Crystal record: AgPtSb (F-43m)

AgPtSb was derived from CuPtSb (F-43m) by replacing Cu by Ag.

The geometry is from r2SCAN (our DFT code, 500 eV cutoff) under symmetry constraints. Values from the hybrid HSE06 (our DFT code) follow a separate relaxation.

Computing times, on virtual CPUs of a shared AMD EPYC server
Method | k-points | One run
r2SCAN (our DFT code) | 10×10×10 | 24 s on 1 CPU
mBEEF (VASP) | 10×10×10 | not given
rSCAN (GPAW) | 10×10×10 | not given
HSE06 (our DFT code) | 8×8×8 | 40 s on 2 CPUs
One run is the wall time to compute the 3-atom cell from scratch, at fixed geometry with those k-points, plus any analysis of its bands, orbitals and charges, which differs between methods.

The plasma energy is the unscreened one, from the bands' slopes on the Fermi surface, which was sampled on a fine grid of its own, and not on the k-mesh. It is not the plasmon's energy, which is shifted by transitions between bands. Among metals that have been measured, Drude fits to optical data mostly come within 10% of such values for simple and noble metals. They are up to about 40% lower for transition metals and their compounds, and lower still for strongly correlated ones. Spin-orbit coupling can matter with Pt: in tests on metals with 5d elements, it lowered the plasma energy by 5% typically and 17% at most. The resistivity is only the part that phonons cause in a perfect, ordered crystal, by the Boltzmann equation with harmonic phonons and no thermal expansion. ABINIT's is scaled to our DFT code's PBEsol plasma energy. In tests, half of 74 compounds measured 1.1 to 2 times r2SCAN's value, or 1.2 to 2.1 times PBEsol's, in part from their defects. A quarter measured more, carbides often several times as much, and a few about a third less than was computed. Spin-orbit coupling is left out, and can matter with Pt: in tests with Ta, W, Re, Ir and Pt, leaving it out put the resistivity 4 to 36% low. HSE06 tends to make a metal's bands too wide and its moments too large, so a GGA is often nearer to measurement.

Property | Method and value
Formation energy (eV/atom) | r2SCAN gives −0.195, HSE06 gives −0.253
Volume per atom (Å³) | r2SCAN gives 20.98, HSE06 gives 20.88
Resistivity from phonons at 300 K (mean over directions), in μΩ cm | r2SCAN gives 28.0
Drude plasma energy (mean over directions), in eV | r2SCAN gives 6.82

It has no band gap in r2SCAN, and the states at the Fermi level are mainly Sb p and Pt d. It has none in HSE06 either. In ABINIT, PBEsol gives a resistivity from phonons at 300 K (mean over directions) of 26.1 μΩ cm (while in our DFT code it gives 32.9 μΩ cm).

At 0 K, r2SCAN finds no imaginary vibration in a supercell of 192 atoms.

The crystal is cubic, F-43m (No. 216), with a = 6.314 Å. Its sites are Ag 4c (1/4, 1/4, 1/4); Sb 4d (1/4, 1/4, 3/4); Pt 4a (0, 0, 0).